Relaxed structures: CaPtGe

The amount of Al in CaPtGe was varied, by putting it in place of one Ge atom in cells of 24 and 12 atoms. In each cell the atoms and the lattice relaxed.

CaPtGe (P21/c), relaxed in HSE06:
{"group": "P2_1/c", "cell": {"a": 6.066, "b": 5.912, "c": 7.877, "beta": 118.02}, "sites": [["Ca", "4e", 0.2069, 0.6309, 0.8868], ["Ge", "4e", 0.2266, 0.1243, 0.0507], ["Pt", "4e", 0.3792, 0.1028, 0.811]]}

Al substituting for Ge in CaPtGe (P21/c), 12.5% Al, relaxed in r2SCAN:
24
Lattice="-3.6742 0.0152 6.9683 6.0423 5.8988 -0.0082 -6.0703 5.9273 0.0188" pbc="T T T"
Ge 1.201 6.647 0.347
Al -4.846 6.659 0.404
Ca -1.696 2.201 0.793
Ca -1.697 8.094 0.795
Pt -2.992 5.284 1.325
Pt 3.063 5.275 1.31
Pt 1.139 8.267 2.147
Pt 1.097 2.359 2.155
Ca -0.182 5.129 2.676
Ca -6.276 5.146 2.757
Ge -3.087 9.614 3.147
Ge -3.031 3.711 3.154
Ge -0.674 2.238 3.844
Ge -0.645 8.101 3.844
Ca -3.517 6.717 4.243
Ca 2.523 6.671 4.234
Pt -4.842 3.593 4.801
Pt -4.874 9.526 4.847
Pt -0.66 6.488 5.649
Pt -6.786 6.549 5.662
Ca -2.022 3.763 6.183
Ca -2.024 9.651 6.159
Ge -4.875 5.201 6.609
Ge 1.276 5.211 6.661

Al substituting for Ge in CaPtGe (P21/c), 12.5% Al, relaxed in PBEsol:
24
Lattice="-3.599 0.0185 6.9696 5.9747 5.7924 0.0243 -5.9967 5.8147 -0.0049" pbc="T T T"
Al -4.806 6.542 0.347
Ge 1.169 6.536 0.335
Ca -1.69 2.16 0.8
Ca -1.688 7.95 0.805
Pt -2.97 5.191 1.331
Pt 3.007 5.176 1.341
Pt 1.131 2.329 2.153
Pt 1.161 8.138 2.153
Ca -0.152 5.044 2.681
Ca -6.168 5.06 2.716
Ge -2.956 3.649 3.187
Ge -3 9.441 3.188
Ge -0.664 2.188 3.816
Ge -0.643 7.955 3.826
Ca 2.5 6.549 4.273
Ca -3.473 6.586 4.262
Pt -4.788 3.525 4.81
Pt -4.818 9.341 4.853
Pt -6.641 6.416 5.636
Pt -0.606 6.368 5.653
Ca -1.949 3.689 6.178
Ca -1.954 9.471 6.166
Ge -4.756 5.098 6.649
Ge 1.302 5.107 6.708

Al substituting for Ge in CaPtGe (P21/c), 12.5% Al, relaxed in HSE06:
24
Lattice="-3.6811 0.0165 6.9919 6.0581 5.8918 -0.0048 -6.0737 5.9075 0.0242" pbc="T T T"
Al -4.847 6.637 0.41
Ge 1.202 6.627 0.36
Ca -1.693 2.196 0.794
Ca -1.693 8.076 0.809
Pt -2.983 5.262 1.322
Pt 3.071 5.257 1.309
Pt 1.104 2.349 2.179
Pt 1.144 8.246 2.175
Ca -0.173 5.126 2.689
Ca -6.276 5.14 2.756
Ge -3.025 3.688 3.161
Ge -3.075 9.577 3.165
Ge -0.682 2.245 3.852
Ge -0.644 8.106 3.87
Ca -3.516 6.693 4.272
Ca 2.529 6.656 4.265
Pt -4.839 3.594 4.808
Pt -4.872 9.502 4.858
Pt -6.787 6.542 5.693
Pt -0.668 6.489 5.685
Ca -2.017 3.747 6.204
Ca -2.02 9.633 6.188
Ge -4.871 5.198 6.633
Ge 1.269 5.203 6.678

Al substituting for Ge in CaPtGe (P21/c), 25% Al, relaxed in r2SCAN:
12
Lattice="0.0217 -5.9287 -0.0119 -6.0338 0.0221 0.01 -2.3775 -0.0061 -6.9726" pbc="T T T"
Al -7.15 -5.18 -6.591
Ca -4.057 -3.73 -6.195
Pt -5.335 -0.658 -5.663
Pt -7.289 -3.536 -4.83
Ca -2.581 -0.799 -4.246
Ge -5.412 -2.214 -3.819
Ge -3.003 -3.718 -3.123
Ca -5.856 -5.139 -2.776
Pt -1.17 -2.307 -2.149
Pt -3.033 -5.343 -1.327
Ca -4.365 -2.158 -0.811
Ge -1.085 -0.694 -0.319

Al substituting for Ge in CaPtGe (P21/c), 25% Al, relaxed in PBEsol:
12
Lattice="0.0169 -5.8126 -0.0198 -5.9679 0.0172 -0.0262 -2.3935 -0.0172 -7.0031" pbc="T T T"
Al -7.133 -5.081 -6.688
Ca -4.075 -3.669 -6.229
Pt -5.34 -0.67 -5.7
Pt -7.206 -3.444 -4.91
Ca -2.568 -0.777 -4.288
Ge -5.342 -2.174 -3.814
Ge -3.008 -3.657 -3.187
Ca -5.837 -5.049 -2.806
Pt -1.204 -2.265 -2.151
Pt -2.98 -5.264 -1.375
Ca -4.315 -2.129 -0.853
Ge -1.06 -0.695 -0.294

Al substituting for Ge in CaPtGe (P21/c), 25% Al, relaxed in HSE06:
12
Lattice="0.0101 -5.9074 -0.0204 -6.0398 0.0102 0.0073 -2.3831 -0.0206 -7.0072" pbc="T T T"
Al -7.174 -5.179 -6.633
Ca -4.072 -3.737 -6.228
Pt -5.345 -0.684 -5.702
Pt -7.299 -3.549 -4.843
Ca -2.578 -0.796 -4.284
Ge -5.412 -2.234 -3.843
Ge -3.026 -3.7 -3.149
Ca -5.878 -5.143 -2.778
Pt -1.176 -2.303 -2.178
Pt -3.049 -5.32 -1.335
Ca -4.369 -2.161 -0.822
Ge -1.098 -0.704 -0.328
